Relaxed structures: In2GaAlAs4

In In2GaAlAs4, a fraction x of the As atoms was replaced by Sb. Every composition used one cell of 8 atoms with 4 of these sites, and the atoms and the lattice relaxed.

In2GaAlAs4 (I-4), relaxed in HSE06 (our DFT code):
{"group": "I-4", "cell": {"a": 5.899, "c": 11.731}, "sites": [["Al", "2b", 0, 0, 0.5], ["As", "8g", 0.2251, 0.2499, 0.6248], ["Ga", "2d", 0, 0.5, 0.75], ["In", "2a", 0, 0, 0], ["In", "2c", 0, 0.5, 0.25]]}

In2GaAlAs4 (I-4), relaxed in HISS+SOC (our DFT code):
{"group": "I-4", "cell": {"a": 5.859, "c": 11.658}, "sites": [["Al", "2b", 0, 0, 0.5], ["As", "8g", 0.2257, 0.2504, 0.625], ["Ga", "2d", 0, 0.5, 0.75], ["In", "2a", 0, 0, 0], ["In", "2c", 0, 0.5, 0.25]]}

In2GaAlAs4 (I-4), relaxed in rev-vdW-DF2 (CP2K):
{"group": "I-4", "cell": {"a": 5.966, "c": 11.856}, "sites": [["Al", "2b", 0, 0, 0.5], ["As", "8g", 0.2239, 0.2491, 0.6245], ["Ga", "2d", 0, 0.5, 0.75], ["In", "2a", 0, 0, 0], ["In", "2c", 0, 0.5, 0.25]]}

In2GaAlSbAs3 (P1), relaxed in PBEsol (our DFT code):
8
Lattice="-3.0186 2.997 5.9648 2.9765 -2.9953 5.9428 3.019 2.9957 -5.9639" pbc="T T T"
As 1.507 4.346 -1.497
In 0.064 5.917 0.035
Al 2.918 3.067 0.059
As 1.634 1.496 1.481
Ga 3.06 0.062 2.91
In -0.07 2.925 2.934
Sb 1.485 -1.343 4.462
As 1.332 1.511 7.437

In2GaAlSbAs3 (P1), relaxed in r2SCAN (our DFT code):
8
Lattice="-3.0304 3.008 5.9802 2.9862 -3.0051 5.9566 3.0298 3.0045 -5.9788" pbc="T T T"
As 1.512 4.357 -1.498
In 0.064 5.938 0.038
Al 2.929 3.077 0.057
As 1.645 1.505 1.484
Ga 3.069 0.062 2.918
In -0.072 2.934 2.941
Sb 1.488 -1.347 4.472
As 1.33 1.515 7.454

In2GaAlSbAs3 (P1), relaxed in rev-vdW-DF2 (CP2K):
8
Lattice="-3.0659 3.0447 6.0503 3.024 -3.042 6.0279 3.0665 3.0425 -6.0489" pbc="T T T"
As 1.549 4.416 -1.513
In 0.069 6.01 0.034
Al 2.968 3.118 0.061
As 1.675 1.523 1.495
In -0.073 2.97 2.948
Ga 3.101 0.065 2.986
Sb 1.491 -1.373 4.53
As 1.34 1.539 7.539

In2GaAlSb2As2 (P1), relaxed in HSE06 (our DFT code):
8
Lattice="-3.047 3.0435 6.0586 3.0842 -3.0858 6.0986 3.0469 3.0856 -6.0799" pbc="T T T"
Sb 1.529 4.458 -1.527
In 5.988 0.01 0.019
Sb 1.681 1.52 1.517
Ga 3.064 -0.149 3.048
In -0.003 3.191 3.029
As 1.552 -1.41 4.567
Al 0.173 -0.012 6.079
As 1.418 1.501 7.598

In2GaAlSb2As2 (P1), relaxed in PBEsol (our DFT code):
8
Lattice="-3.0356 3.0331 6.0372 3.0733 -3.0738 6.0766 3.0354 3.0737 -6.0576" pbc="T T T"
Sb 1.519 4.439 -1.521
In 5.964 0.012 0.019
Sb 1.677 1.511 1.513
Ga 3.052 -0.151 3.037
In -0.004 3.18 3.019
As 1.549 -1.404 4.547
Al 0.178 -0.01 6.057
As 1.413 1.5 7.574

In2GaAlSb2As2 (P1), relaxed in r2SCAN (our DFT code):
8
Lattice="-3.0468 3.0434 6.0555 3.0861 -3.0871 6.0972 3.0466 3.087 -6.0774" pbc="T T T"
Sb 1.528 4.455 -1.527
In 5.987 0.011 0.02
Sb 1.686 1.517 1.517
Ga 3.065 -0.152 3.047
In -0.003 3.193 3.028
As 1.555 -1.405 4.564
Al 0.178 -0.013 6.076
As 1.414 1.501 7.596

In2GaAlSb2As2 (P1), relaxed in HISS+SOC (our DFT code):
8
Lattice="-3.0272 3.0251 6.0234 3.0637 -3.0641 6.0614 3.0271 3.064 -6.0431" pbc="T T T"
Sb 1.516 4.432 -1.519
In 5.949 0.01 0.018
Sb 1.666 1.507 1.511
Ga 3.044 -0.148 3.03
In -0.003 3.171 3.012
As 1.544 -1.403 4.537
Al 0.172 -0.011 6.042
As 1.411 1.496 7.556

In2GaAlSb2As2 (P1), relaxed in rev-vdW-DF2 (CP2K):
8
Lattice="-3.0852 3.0772 6.1274 3.121 -3.1249 6.1693 3.0876 3.1273 -6.1514" pbc="T T T"
Sb 1.565 4.504 -1.549
In 6.073 0.006 0.017
Sb 1.714 1.545 1.527
In -0.008 3.234 3.046
Ga 3.08 -0.151 3.105
As 1.562 -1.435 4.627
Al 0.191 -0.013 6.149
As 1.421 1.527 7.682

In2GaAlSb3As (P1), relaxed in rev-vdW-DF2 (CP2K):
8
Lattice="-3.1403 3.1597 6.2686 3.1787 -3.1617 6.2889 3.1422 3.1636 -6.2696" pbc="T T T"
Sb 1.577 4.602 -1.558
Sb 1.736 1.576 1.573
Ga 3.094 -0.065 3.218
In 0.079 3.243 3.18
As 1.594 -1.441 4.714
Al 0.107 -0.085 6.205
In 3.103 -3.08 6.251
Sb 1.448 1.572 7.849

In2GaAlSb4 (I-4), relaxed in HSE06 (our DFT code):
{"group": "I-4", "cell": {"a": 6.354, "c": 12.655}, "sites": [["Al", "2b", 0, 0, 0.5], ["Ga", "2d", 0, 0.5, 0.75], ["In", "2a", 0, 0, 0], ["In", "2c", 0, 0.5, 0.25], ["Sb", "8g", 0.2288, 0.2507, 0.6252]]}

In2GaAlSb4 (I-4), relaxed in rev-vdW-DF2 (CP2K):
{"group": "I-4", "cell": {"a": 6.437, "c": 12.814}, "sites": [["Al", "2b", 0, 0, 0.5], ["Ga", "2d", 0, 0.5, 0.75], ["In", "2a", 0, 0, 0], ["In", "2c", 0, 0.5, 0.25], ["Sb", "8g", 0.2279, 0.2502, 0.6249]]}
